Trigonal BAl5N5As from first principles

This crystal was built from GaAl5N5As (P3m1; itself made from AlN by substitution) by replacing Ga by B.

The geometry is from rVV10 (420 eV cutoff) under symmetry constraints.

Computing times, on virtual CPUs of a shared Intel Xeon (Granite Rapids) server
Method | k-points | One run
rVV10 | 12×12×2 | 57 s on 1 CPU
One run is the wall time to compute the 12-atom cell from scratch, at fixed geometry with those k-points, plus any analysis of its bands, orbitals and charges, which differs between methods.

A machine-learned potential finds that this structure, once disturbed, distorts and gains at least 92 meV per atom. The density of states is a broadened average over interpolated bands, and can be 20% or more from the value at the Fermi level itself. The orbitals' densities at the program's own Fermi level add up to more than the rVV10 density of states. Two such values in three are over 10% too low, and some by half. The geometry comes from the rVV10 functional, which tends to make lattice constants too large, by up to about 3%.

Trigonal, P3m1 (No. 156), with a = 3.014 Å, c = 18.330 Å
N 1c (2/3, 1/3, 0.2432), 1b (1/3, 2/3, 0.1019), 1c (2/3, 1/3, 0.6828), 1c (2/3, 1/3, 0.9620), 1b (1/3, 2/3, 0.8223)
Al 1c (2/3, 1/3, 0.1379), 1c (2/3, 1/3, 0.5775), 1b (1/3, 2/3, 0.7184), 1c (2/3, 1/3, 0.8582), 1b (1/3, 2/3, 0.9980)
B 1b (1/3, 2/3, 0.2702)
As 1b (1/3, 2/3, 0.3876)

Formation energy (eV/atom): rVV10 gives −0.959
Volume per atom (Å³): rVV10 gives 12.02
Density of states within 0.4 eV of E_F (states/eV per atom): rVV10 gives 0.08

It has no band gap in rVV10.